Relaxed structures: TiSi3O8

In TiSi3O8, a fraction x of the Si atoms was replaced by Hf. Every composition used one cell of 12 atoms with 3 of these sites, and the atoms and the lattice relaxed.

HfTiSi2O8 (Imm2), unstable to distortion according to a learned potential, relaxed in PBEsol (Quantum ESPRESSO):
{"group": "Imm2", "cell": {"a": 6.199, "b": 6.367, "c": 5.861}, "sites": [["Hf", "2b", 0, 0.5, 0.4993], ["O", "4c", 0.1948, 0.5, 0.7856], ["O", "4c", 0.1974, 0.5, 0.2197], ["O", "4d", 0, 0.1852, 0.5217], ["O", "4d", 0, 0.1886, 0.9798], ["Si", "2a", 0, 0, 0.7403], ["Si", "2b", 0, 0.5, 0.9982], ["Ti", "2a", 0, 0, 0.2487]]}

Hf2TiSiO8 (Imm2), unstable to distortion according to a learned potential, relaxed in PBEsol (Quantum ESPRESSO):
{"group": "Imm2", "cell": {"a": 6.483, "b": 6.57, "c": 6.056}, "sites": [["Hf", "2a", 0, 0, 0.7513], ["Hf", "2b", 0, 0.5, 0.5017], ["O", "4c", 0.1855, 0.5, 0.2166], ["O", "4c", 0.1876, 0.5, 0.7826], ["O", "4d", 0, 0.194, 0.4847], ["O", "4d", 0, 0.2051, 0.0115], ["Si", "2b", 0, 0.5, 0.0029], ["Ti", "2a", 0, 0, 0.2533]]}

Hf3TiO8 (Immm), relaxed in PBEsol (Quantum ESPRESSO):
{"group": "Immm", "cell": {"a": 6.297, "b": 6.742, "c": 6.745}, "sites": [["Hf", "2a", 0, 0, 0], ["Hf", "4f", 0.25, 0, 0.5], ["O", "4g", 0, 0.3034, 0], ["O", "4h", 0, 0.2017, 0.5], ["O", "8m", 0.237, 0.5, 0.3095], ["Ti", "2b", 0, 0.5, 0.5]]}
